Computed properties of Tl2Cu2SnSe4 (Fmm2)

The starting structure is a calculated one, made by putting other elements into a structure from the Materials Project or the Crystallography Open Database and relaxing it with the learned potential PET-OMat.

HSE06: hybrid DFT, gave the structure
r2SCAN: meta-GGA DFT, relaxed for itself
r2SCAN+SOC: meta-GGA DFT, at the HSE06 geometry
SevenNet-0: machine-learned potential, relaxed for itself

Computing times, on virtual CPUs of a shared AMD EPYC server
Method | k-points | One run
HSE06 | 5×5×5 | 2 min on 6 CPUs
r2SCAN | 5×5×5 | 1.7 min on 1 CPU
r2SCAN+SOC | 5×5×5 | 2.6 min on 2 CPUs
HISS | 3×3×3 | 55 s on 2 CPUs
SevenNet-0 | n/a | under 1 s on 1 CPU
One run is the wall time to compute the 9-atom cell from scratch, at fixed geometry with those k-points, plus any analysis of its bands, orbitals and charges, which differs between methods.

data_Tl2Cu2SnSe4
_symmetry_space_group_name_H-M 'Fmm2'
_symmetry_Int_Tables_number 42
_cell_length_a 11.211
_cell_length_b 11.939
_cell_length_c 6.831
_cell_angle_alpha 90
_cell_angle_beta 90
_cell_angle_gamma 90
loop_
_atom_site_label
_atom_site_fract_x
_atom_site_fract_y
_atom_site_fract_z
Cu1 0.1188 0 0.0963
Se1 0 0.1563 0.2681
Se2 0.3212 0 0.2545
Sn1 0 0 0.5257
Tl1 0.25 0.25 0.0022

Sn has 4 Se at 2.54 to 2.56 Å.

Band gap (eV): HSE06 gives 0.89, r2SCAN gives 0.34, r2SCAN+SOC gives 0.20
Formation energy (eV/atom): HSE06 gives −0.397, r2SCAN gives −0.374, SevenNet-0 gives −0.320
Volume per atom (Å³): HSE06 gives 25.40, r2SCAN gives 25.01, SevenNet-0 gives 25.72
Harmonic-mean electron mass (m_e): r2SCAN gives 0.269
Highest TO phonon at Γ (cm⁻¹): SevenNet-0 gives 203

In HSE06 the gap is indirect.

At 0 K, PBEsol in a DFT program finds no imaginary vibration at the zone centre, though SevenNet-0 finds a vibration that is very soft or unstable.